Relaxed structures: YIn3

Biaxial strain was applied to YIn3 in the (001) plane. Positive strain is tensile. The atoms and the rest of the lattice relaxed, so that the only stress is the imposed one.

YIn3 (Pm-3m), -0.5% biaxial strain in the (001) plane, relaxed in PBEsol:
{"group": "P4/mmm", "cell": {"a": 4.543, "c": 4.58}, "sites": [["In", "1c", 0.5, 0.5, 0], ["In", "2e", 0, 0.5, 0.5], ["Y", "1a", 0, 0, 0]]}

YIn3 (Pm-3m), +0.5% biaxial strain in the (001) plane, relaxed in PBEsol:
{"group": "P4/mmm", "cell": {"a": 4.588, "c": 4.551}, "sites": [["In", "1c", 0.5, 0.5, 0], ["In", "2e", 0, 0.5, 0.5], ["Y", "1a", 0, 0, 0]]}

YIn3 (Pm-3m), +1% biaxial strain in the (001) plane, relaxed in PBEsol:
{"group": "P4/mmm", "cell": {"a": 4.611, "c": 4.537}, "sites": [["In", "1c", 0.5, 0.5, 0], ["In", "2e", 0, 0.5, 0.5], ["Y", "1a", 0, 0, 0]]}

YIn3 (Pm-3m), +1% biaxial strain in the (001) plane, relaxed in r2SCAN:
{"group": "P4/mmm", "cell": {"a": 4.662, "c": 4.585}, "sites": [["In", "1c", 0.5, 0.5, 0], ["In", "2e", 0, 0.5, 0.5], ["Y", "1a", 0, 0, 0]]}

YIn3 (Pm-3m), +1% biaxial strain in the (001) plane, other dimensions held, relaxed in PBEsol:
{"group": "P4/mmm", "cell": {"a": 4.611, "c": 4.565}, "sites": [["In", "1c", 0.5, 0.5, 0], ["In", "2e", 0, 0.5, 0.5], ["Y", "1a", 0, 0, 0]]}
